Relaxed structures: PtZn2Ge

Biaxial strain was applied to PtZn2Ge in the (0001) plane. Positive strain is tensile. Indices refer to the conventional cell of the ordered crystal (P63/mmc). The atoms and the rest of the lattice relaxed, so that the only stress is the imposed one.

PtZn2Ge (P63/mmc), -3% biaxial strain in the (0001) plane, relaxed in r2SCAN (VASP):
{"group": "P6_3/mmc", "cell": {"a": 4.166, "c": 8.09}, "sites": [["Ge", "2b", 0, 0, 0.25], ["Pt", "2c", "1/3", "2/3", 0.25], ["Zn", "4f", "1/3", "2/3", 0.575]]}

PtZn2Ge (P63/mmc), -3% biaxial strain in the (0001) plane, relaxed in PBEsol (VASP):
{"group": "P6_3/mmc", "cell": {"a": 4.156, "c": 8.027}, "sites": [["Ge", "2b", 0, 0, 0.25], ["Pt", "2c", "1/3", "2/3", 0.25], ["Zn", "4f", "1/3", "2/3", 0.575]]}

PtZn2Ge (P63/mmc), -1.5% biaxial strain in the (0001) plane, relaxed in r2SCAN (VASP):
{"group": "P6_3/mmc", "cell": {"a": 4.231, "c": 8.022}, "sites": [["Ge", "2b", 0, 0, 0.25], ["Pt", "2c", "1/3", "2/3", 0.25], ["Zn", "4f", "1/3", "2/3", 0.5766]]}

PtZn2Ge (P63/mmc), -1.5% biaxial strain in the (0001) plane, relaxed in PBEsol (VASP):
{"group": "P6_3/mmc", "cell": {"a": 4.22, "c": 7.962}, "sites": [["Ge", "2b", 0, 0, 0.25], ["Pt", "2c", "1/3", "2/3", 0.25], ["Zn", "4f", "1/3", "2/3", 0.5766]]}

PtZn2Ge (P63/mmc), +1.5% biaxial strain in the (0001) plane, relaxed in r2SCAN (VASP):
{"group": "P6_3/mmc", "cell": {"a": 4.36, "c": 7.917}, "sites": [["Ge", "2b", 0, 0, 0.25], ["Pt", "2c", "1/3", "2/3", 0.25], ["Zn", "4f", "1/3", "2/3", 0.5785]]}

PtZn2Ge (P63/mmc), +1.5% biaxial strain in the (0001) plane, relaxed in PBEsol (VASP):
{"group": "P6_3/mmc", "cell": {"a": 4.349, "c": 7.853}, "sites": [["Ge", "2b", 0, 0, 0.25], ["Pt", "2c", "1/3", "2/3", 0.25], ["Zn", "4f", "1/3", "2/3", 0.5786]]}

PtZn2Ge (P63/mmc), +3% biaxial strain in the (0001) plane, relaxed in r2SCAN (VASP):
{"group": "P6_3/mmc", "cell": {"a": 4.424, "c": 7.872}, "sites": [["Ge", "2b", 0, 0, 0.25], ["Pt", "2c", "1/3", "2/3", 0.25], ["Zn", "4f", "1/3", "2/3", 0.579]]}

PtZn2Ge (P63/mmc), +3% biaxial strain in the (0001) plane, relaxed in PBEsol (VASP):
{"group": "P6_3/mmc", "cell": {"a": 4.413, "c": 7.807}, "sites": [["Ge", "2b", 0, 0, 0.25], ["Pt", "2c", "1/3", "2/3", 0.25], ["Zn", "4f", "1/3", "2/3", 0.5793]]}

PtZn2Ge (P63/mmc), +3% biaxial strain in the (0001) plane, other dimensions held, relaxed in r2SCAN (VASP):
{"group": "P6_3/mmc", "cell": {"a": 4.424, "c": 7.966}, "sites": [["Ge", "2b", 0, 0, 0.25], ["Pt", "2c", "1/3", "2/3", 0.25], ["Zn", "4f", "1/3", "2/3", 0.5784]]}

PtZn2Ge (P63/mmc), +3% biaxial strain in the (0001) plane, other dimensions held, relaxed in PBEsol (VASP):
{"group": "P6_3/mmc", "cell": {"a": 4.413, "c": 7.904}, "sites": [["Ge", "2b", 0, 0, 0.25], ["Pt", "2c", "1/3", "2/3", 0.25], ["Zn", "4f", "1/3", "2/3", 0.5785]]}
